Relaxed structures: ZnS

One point defect at a time was put into ZnS: H interstitial; O interstitial. The perfect cell has 32 atoms. Its lattice was held, and the atoms relaxed.

A neutral H interstitial in ZnS (F-43m), 32-atom cell, spin-polarized, relaxed in PBEsol (VASP):
{"group": "R3m", "cell": {"a": 15.163, "c": 9.286}, "sites": [["H", "3a", 0, 0, 0.1145], ["S", "3a", 0, 0, 0.942], ["S", "9b", 0.0004, 0.5002, 0.0057], ["S", "9b", 0.085, 0.1701, 0.6648], ["S", "9b", 0.1713, 0.0856, 0.3449], ["S", "18c", 0.0002, 0.2498, 0.0062], ["Zn", "3a", 0, 0, 0.2939], ["Zn", "9b", 0.087, 0.1741, 0.913], ["Zn", "9b", 0.1679, 0.0839, 0.5927], ["Zn", "9b", 0.1681, 0.3361, 0.5867], ["Zn", "18c", 0.0005, 0.2503, 0.2565]]}

A neutral H interstitial in ZnS (F-43m), 32-atom cell, spin-polarized, relaxed in LDA (SIESTA):
{"group": "R3m", "cell": {"a": 15.083, "c": 9.237}, "sites": [["H", "3a", 0, 0, 0.1142], ["S", "3a", 0, 0, 0.9366], ["S", "9b", 0.0001, 0.5001, 0.0056], ["S", "9b", 0.0853, 0.1706, 0.6647], ["S", "9b", 0.171, 0.0855, 0.3451], ["S", "18c", 0.0002, 0.2499, 0.0068], ["Zn", "3a", 0, 0, 0.2892], ["Zn", "9b", 0.0872, 0.1744, 0.9137], ["Zn", "9b", 0.1673, 0.0837, 0.593], ["Zn", "9b", 0.1683, 0.3366, 0.5865], ["Zn", "18c", 0.0005, 0.2503, 0.2572]]}

A neutral O interstitial in ZnS (F-43m), 32-atom cell, relaxed in PBEsol (VASP):
33
Lattice="-5.361 -5.361 5.361 -5.361 5.361 -5.361 -5.361 -5.361 -5.361" pbc="T T T"
S -9.396 -1.333 -9.355
Zn -8.083 0.055 -8.065
Zn -10.69 -2.69 -8.021
S -6.784 -1.338 -6.77
S -12.024 -1.31 -6.734
S -9.389 -3.988 -6.615
S -9.371 1.312 -6.6
S -6.673 4.01 -6.6
Zn -13.362 -2.722 -5.532
Zn -10.701 -5.382 -5.305
Zn -5.346 -5.343 -5.309
Zn -8.039 -2.633 -5.324
Zn -8.005 2.644 -5.28
S -9.36 -6.723 -3.981
S -12.066 -4.017 -4.049
S -6.686 -3.978 -3.999
S -9.39 -1.326 -3.994
S -6.635 1.274 -3.985
S -3.732 -1.629 -3.54
Zn -10.751 -8.041 -2.675
Zn -8.042 -5.332 -2.675
Zn -10.777 -2.639 -2.704
Zn -8.032 -0.032 -2.66
Zn -5.439 -2.74 -2.51
Zn -2.621 0.078 -2.51
S -9.384 -3.938 -1.409
S -9.412 1.302 -1.373
S -6.734 -1.333 -1.254
Zn -10.814 -5.269 -0.21
Zn -8.089 -2.683 0.037
Zn -5.379 -5.376 0.052
O -9.482 -6.601 0.265
S -6.744 -4.036 1.362

A neutral O interstitial in ZnS (F-43m), 32-atom cell, relaxed in LDA (SIESTA):
33
Lattice="-5.3328 -5.3328 5.3328 -5.3328 5.3328 -5.3328 -5.3328 -5.3328 -5.3328" pbc="T T T"
S -9.341 -1.321 -9.303
Zn -10.633 -2.675 -7.987
Zn -8.04 0.067 -8.021
S -11.956 -1.297 -6.714
S -6.744 -1.326 -6.735
S -9.346 -3.959 -6.576
S -9.326 1.305 -6.557
S -6.637 3.993 -6.557
Zn -13.305 -2.694 -5.525
Zn -10.649 -5.349 -5.276
Zn -5.31 -5.31 -5.279
Zn -7.996 -2.612 -5.299
Zn -7.958 2.625 -5.248
S -9.312 -6.687 -3.963
S -12.018 -3.98 -4.042
S -6.651 -3.953 -3.984
S -9.345 -1.325 -3.971
S -6.589 1.256 -3.968
S -3.705 -1.628 -3.477
Zn -8.001 -5.3 -2.668
Zn -10.733 -2.626 -2.688
Zn -7.99 -0.033 -2.654
Zn -5.426 -2.727 -2.489
Zn -2.605 0.094 -2.489
S -9.34 -3.921 -1.403
S -9.368 1.29 -1.381
S -6.707 -1.32 -1.243
Zn -10.722 -5.277 -0.186
Zn -8.053 -2.67 0.034
Zn -5.355 -5.355 0.053
O -9.4 -6.599 0.26
S -6.713 -4.015 1.349
Zn -5.366 -2.664 2.665
